Relaxed structures: SiGe

One point defect at a time was put into SiGe: Ge-on-Si antisite (site 6 of 6); Ge interstitial. The perfect cell has 48 atoms. Its lattice was held, and the atoms relaxed.

SiGe (P1), relaxed in r2SCAN:
48
Lattice="7.9279 1.9637 6.4092 -2.2616 7.8546 6.4049 -2.2616 -7.8546 6.4049" pbc="T T T"
Si 2.262 0.001 3.209
Ge 1.128 -1.964 3.966
Ge 1.128 1.964 3.966
Ge 1.16 -1.964 6.408
Si 4.542 0 6.436
Ge 1.16 1.963 6.408
Si 7.896 1.964 6.433
Si 4.542 3.927 6.436
Ge -0.023 -3.928 7.229
Si 3.434 -1.964 7.189
Ge -0.023 -0.001 7.229
Si 3.434 1.963 7.189
Ge -0.023 3.927 7.229
Si 0 -3.927 9.614
Ge 3.403 -1.963 9.587
Si 0 0.001 9.614
Si 6.799 0 9.58
Ge 3.403 1.964 9.587
Si 0 3.928 9.614
Si 6.799 3.928 9.58
Ge 3.403 5.892 9.587
Ge 2.243 -3.927 10.434
Ge -1.134 -1.964 10.371
Ge 5.697 -1.964 10.423
Ge 2.243 0 10.434
Ge -1.134 1.964 10.371
Ge 5.697 1.964 10.423
Ge 2.243 3.928 10.434
Ge 5.697 5.891 10.423
Ge 2.243 7.855 10.434
Ge -1.102 -1.964 12.813
Si 5.634 -1.964 12.838
Si 2.28 0 12.841
Ge -1.102 1.963 12.813
Si 5.634 1.964 12.838
Si 2.28 3.927 12.841
Si 5.634 5.891 12.838
Si 4.523 -3.928 13.612
Si 1.173 -1.964 13.594
Ge -2.285 -0.001 13.634
Si 4.523 0 13.612
Si 1.173 1.963 13.594
Si 4.523 3.927 13.612
Si 4.523 7.854 13.612
Si 4.537 0 15.985
Ge 1.141 1.964 15.992
Si 4.537 3.928 15.985
Ge 3.435 1.964 16.827

SiGe (P1), relaxed in PBE:
48
Lattice="8.0027 1.9824 6.4709 -2.2824 7.9296 6.4658 -2.2824 -7.9296 6.4658" pbc="T T T"
Si 2.282 0.001 3.241
Ge 1.137 -1.982 3.997
Ge 1.137 1.982 3.997
Ge 1.176 -1.983 6.469
Si 4.587 0 6.503
Ge 1.176 1.982 6.469
Si 7.963 1.982 6.5
Si 4.587 3.965 6.503
Ge -0.026 -3.966 7.301
Si 3.474 -1.983 7.254
Ge -0.026 -0.001 7.301
Si 3.474 1.982 7.254
Ge -0.026 3.964 7.301
Si 0 -3.964 9.706
Ge 3.436 -1.981 9.675
Si 0 0.001 9.706
Si 6.864 0 9.665
Ge 3.436 1.983 9.675
Si 0 3.966 9.706
Si 6.864 3.965 9.665
Ge 3.436 5.948 9.675
Ge 2.261 -3.964 10.538
Ge -1.146 -1.982 10.463
Ge 5.755 -1.983 10.524
Ge 2.261 0 10.538
Ge -1.146 1.982 10.463
Ge 5.755 1.982 10.524
Ge 2.261 3.965 10.538
Ge 5.755 5.947 10.524
Ge 2.261 7.93 10.538
Ge -1.107 -1.983 12.935
Ge -1.107 1.982 12.935
Si 5.681 -1.982 12.966
Si 2.305 0 12.969
Si 5.681 1.982 12.966
Si 2.305 3.965 12.969
Si 5.681 5.947 12.966
Si 4.564 -3.965 13.742
Si 1.192 -1.983 13.72
Si 4.564 -0.001 13.742
Si 1.192 1.982 13.72
Si 4.564 3.964 13.742
Si 4.564 7.929 13.742
Ge -2.309 -0.001 13.767
Si 4.581 0 16.131
Ge 1.154 1.983 16.14
Si 4.581 3.965 16.131
Ge 3.473 1.982 16.989

A neutral Ge-on-Si antisite (site 6 of 6) in SiGe (P1), 48-atom cell, relaxed in r2SCAN:
48
Lattice="7.9279 1.9637 6.4092 -2.2616 7.8546 6.4049 -2.2616 -7.8546 6.4049" pbc="T T T"
Ge 2.262 0 3.21
Ge 1.109 -1.995 3.984
Ge 1.109 1.993 3.982
Ge 1.158 -1.969 6.418
Si 4.547 0 6.446
Ge 1.157 1.968 6.417
Si 7.891 1.964 6.425
Si 4.542 3.927 6.437
Ge -0.025 -3.933 7.232
Si 3.435 -1.965 7.19
Ge -0.023 -0.001 7.229
Si 3.435 1.964 7.191
Ge -0.024 3.932 7.232
Si -0.002 -3.924 9.614
Ge 3.399 -1.966 9.587
Si 0.001 0.001 9.612
Si 6.793 -0.004 9.585
Ge 3.403 1.965 9.588
Si 0.002 3.925 9.614
Si 6.793 3.93 9.581
Ge 3.408 5.889 9.586
Ge 2.24 -3.929 10.435
Ge -1.132 -1.962 10.363
Ge 5.691 -1.968 10.423
Ge 2.243 0 10.433
Ge -1.131 1.964 10.363
Ge 5.697 1.963 10.424
Ge 2.244 3.929 10.435
Ge 5.697 5.892 10.422
Ge 2.279 7.856 10.448
Ge -1.099 -1.968 12.803
Si 5.633 -1.964 12.838
Si 2.28 0 12.84
Ge -1.099 1.967 12.802
Si 5.634 1.964 12.839
Si 2.281 3.927 12.841
Si 5.634 5.891 12.838
Si 4.523 -3.928 13.612
Si 1.173 -1.963 13.593
Ge -2.284 -0.001 13.595
Si 4.523 -0.001 13.611
Si 1.172 1.963 13.591
Si 4.523 3.927 13.611
Si 4.527 7.854 13.618
Si 4.537 0.001 15.983
Ge 1.147 1.969 15.987
Si 4.54 3.93 15.983
Ge 3.437 1.967 16.821

A neutral Ge-on-Si antisite (site 6 of 6) in SiGe (P1), 48-atom cell, relaxed in PBE:
48
Lattice="8.0027 1.9824 6.4709 -2.2824 7.9296 6.4658 -2.2824 -7.9296 6.4658" pbc="T T T"
Ge 2.283 0 3.243
Ge 1.115 -2.018 4.019
Ge 1.115 2.016 4.016
Ge 1.173 -1.988 6.481
Si 4.594 0 6.515
Ge 1.173 1.987 6.48
Si 7.958 1.983 6.49
Si 4.587 3.965 6.504
Ge -0.029 -3.972 7.305
Si 3.475 -1.984 7.256
Ge -0.027 -0.001 7.301
Si 3.475 1.983 7.256
Ge -0.028 3.97 7.305
Si -0.002 -3.96 9.707
Ge 3.431 -1.985 9.676
Si 0.001 0.001 9.705
Si 6.856 -0.006 9.671
Ge 3.436 1.984 9.676
Si 0.002 3.962 9.707
Si 6.857 3.968 9.666
Ge 3.443 5.946 9.674
Ge 2.257 -3.967 10.539
Ge -1.144 -1.98 10.454
Ge 5.748 -1.987 10.524
Ge 2.261 0 10.537
Ge -1.142 1.982 10.454
Ge 5.755 1.982 10.526
Ge 2.262 3.967 10.538
Ge 5.756 5.948 10.523
Ge 2.304 7.932 10.554
Ge -1.103 -1.987 12.923
Ge -1.104 1.987 12.922
Si 5.68 -1.983 12.966
Si 2.305 0 12.967
Si 5.681 1.983 12.967
Si 2.306 3.965 12.969
Si 5.681 5.948 12.966
Si 4.564 -3.966 13.742
Si 1.192 -1.982 13.719
Ge -2.309 -0.001 13.722
Si 4.563 -0.001 13.741
Si 1.191 1.981 13.716
Si 4.564 3.965 13.741
Si 4.569 7.929 13.749
Si 4.581 0.001 16.129
Ge 1.16 1.989 16.135
Si 4.585 3.968 16.129
Ge 3.475 1.986 16.982

A neutral Ge interstitial in SiGe (P1), 48-atom cell, relaxed in r2SCAN:
49
Lattice="7.9279 1.9637 6.4092 -2.2616 7.8546 6.4049 -2.2616 -7.8546 6.4049" pbc="T T T"
Si -1.114 -1.975 3.174
Si 2.279 -0.015 3.192
Ge 1.174 1.966 3.915
Ge 1.134 -1.957 3.959
Ge -1.227 1.982 5.623
Ge 1.183 -1.975 6.396
Si 4.55 -0.002 6.434
Ge 1.278 1.971 6.439
Ge -0.017 -3.929 7.22
Si 3.452 -1.957 7.192
Si 6.751 0.107 7.243
Si 3.551 1.974 7.218
Ge -0.02 -0.039 7.264
Ge -0.018 3.972 7.265
Si 6.81 3.933 9.47
Si 0.019 -3.907 9.591
Si -3.375 -1.963 9.575
Ge 3.412 -1.962 9.58
Si -0.005 0.006 9.641
Ge 3.379 1.966 9.599
Si -0.015 3.918 9.642
Ge 3.367 5.889 9.575
Ge 2.252 -3.927 10.416
Ge -1.128 -1.971 10.36
Ge 5.703 -1.963 10.408
Ge 2.243 -0.013 10.439
Ge 5.672 1.923 10.408
Ge -1.144 1.958 10.379
Ge 2.233 3.928 10.442
Ge 5.661 5.927 10.395
Ge 2.248 7.867 10.435
Si 5.644 -5.877 12.813
Si 2.298 -3.909 12.813
Si 5.653 -1.98 12.817
Ge -1.09 -1.944 12.798
Si 2.265 -0.017 12.843
Ge -1.089 1.963 12.819
Si 2.266 3.923 12.843
Si 5.538 1.856 12.919
Si 5.545 6.002 12.93
Si 4.541 -3.924 13.51
Si 1.178 -1.976 13.588
Si 4.478 -0.122 13.644
Ge -2.287 0.008 13.628
Si 1.184 1.952 13.596
Si 4.486 3.923 13.646
Ge 1.151 1.965 15.986
Si 4.536 3.924 15.997
Ge 3.444 1.956 16.814

A neutral Ge interstitial in SiGe (P1), 48-atom cell, relaxed in PBE:
49
Lattice="8.0027 1.9824 6.4709 -2.2824 7.9296 6.4658 -2.2824 -7.9296 6.4658" pbc="T T T"
Si -1.126 -1.998 3.191
Si 2.29 -0.023 3.226
Ge 1.178 1.983 3.944
Ge 1.139 -1.983 3.988
Ge -1.142 1.984 5.688
Ge 1.197 -2.003 6.454
Si 4.595 -0.006 6.495
Ge 1.33 1.978 6.523
Si 7.97 1.996 6.475
Ge -0.024 -3.968 7.3
Si 3.488 -1.978 7.255
Ge -0.021 -0.053 7.346
Si 6.812 0.094 7.305
Si 3.625 1.995 7.299
Ge -0.014 4.009 7.347
Si 6.861 3.983 9.552
Si 0.011 -3.94 9.689
Ge 3.439 -1.982 9.665
Si -0.01 0.007 9.743
Ge 3.407 1.987 9.698
Si -0.018 3.95 9.742
Ge 3.392 5.949 9.655
Ge 2.266 -3.965 10.517
Ge -1.148 -1.988 10.451
Ge 5.754 -1.982 10.508
Ge 2.257 -0.016 10.542
Ge 5.735 1.945 10.498
Ge -1.163 1.976 10.474
Ge 2.247 3.971 10.547
Ge 5.713 5.99 10.494
Ge 2.258 7.944 10.533
Si 2.324 -3.94 12.938
Ge -1.1 -1.96 12.917
Si 5.701 -1.99 12.948
Ge -1.102 1.982 12.942
Si 2.284 -0.008 12.969
Si 5.594 1.884 13.032
Si 2.287 3.962 12.972
Si 5.603 6.036 13.041
Si 4.581 -3.958 13.64
Si 1.192 -1.99 13.709
Si 1.196 1.975 13.722
Si 4.515 -0.103 13.771
Ge -2.316 0.008 13.764
Si 4.524 3.96 13.777
Si 4.59 0.008 16.127
Ge 1.159 1.985 16.133
Si 4.575 3.964 16.143
Ge 3.475 1.98 16.974
